Crystal record: AuAsS2 (Cm)

AuAsS2 was built from AuPS2 (Cm) by replacing P by As.

How was it computed?
The geometry is from r2SCAN+D3(BJ) (VASP, 450 eV cutoff) under symmetry constraints. Single-point runs followed with the hybrid HSE06+D3(BJ) (VASP) and OFR2 (VASP). Values from rev-vdW-DF2 (Quantum ESPRESSO) follow a separate relaxation.

Computing times, on virtual CPUs of a shared Intel Xeon server
Method | k-points | One run
r2SCAN+D3(BJ) (VASP) | 11×11×9 | not given
r2SCAN+D3(BJ) (GPAW) | 11×11×9 | 5.4 min on 8 CPUs
rev-vdW-DF2 (Quantum ESPRESSO) | 11×11×9 | not given
OFR2 (VASP) | 11×11×9 | not given
HSE06+D3(BJ) (VASP) | 6×6×5 | not given
One run is the wall time to compute the 4-atom cell from scratch, at fixed geometry with those k-points, plus any analysis of its bands, orbitals and charges, which differs between methods.

The formation energy's elemental references include the S8 molecule. The Fermi velocity is from interpolated bands, which at times puts it 10 to 20% too low. OFR2 is an orbital-free form of r2SCAN, made for metals, which takes the density's Laplacian in place of the kinetic energy density. OFR2 typically makes a semiconductor's gap 1.0 eV too narrow. The density of states is a broadened average over interpolated bands, and can be 20% or more from the value at the Fermi level itself.

What does the calculation predict?
Property | Method and value
Band gap (eV) | r2SCAN+D3(BJ) gives 0.17, HSE06+D3(BJ) gives 0.49, rev-vdW-DF2 gives 0.00, OFR2 gives 0.09
Formation energy (eV/atom) | r2SCAN+D3(BJ) gives −0.028, rev-vdW-DF2 gives −0.004
Volume per atom (Å³) | r2SCAN+D3(BJ) gives 22.59, rev-vdW-DF2 gives 22.66
Density of states at E_F (states/eV per atom) | rev-vdW-DF2 gives 0.16
Mean Fermi velocity (10⁵ m/s) | rev-vdW-DF2 gives 2.9

Local-orbital LDA in the program SIESTA disagrees on the volume per atom, giving 20.56 Å³.

Where are the atoms?
Monoclinic, Cm (No. 8), with a = 11.377 Å, b = 3.720 Å, c = 4.389 Å, β = 103.3°
As 2a (0.4383, 0, 0.267)
S 2a (0.2731, 0, 0.390), 2a (0.5853, 0, 0.713)
Au 2a (0.0063, 0, 0.982)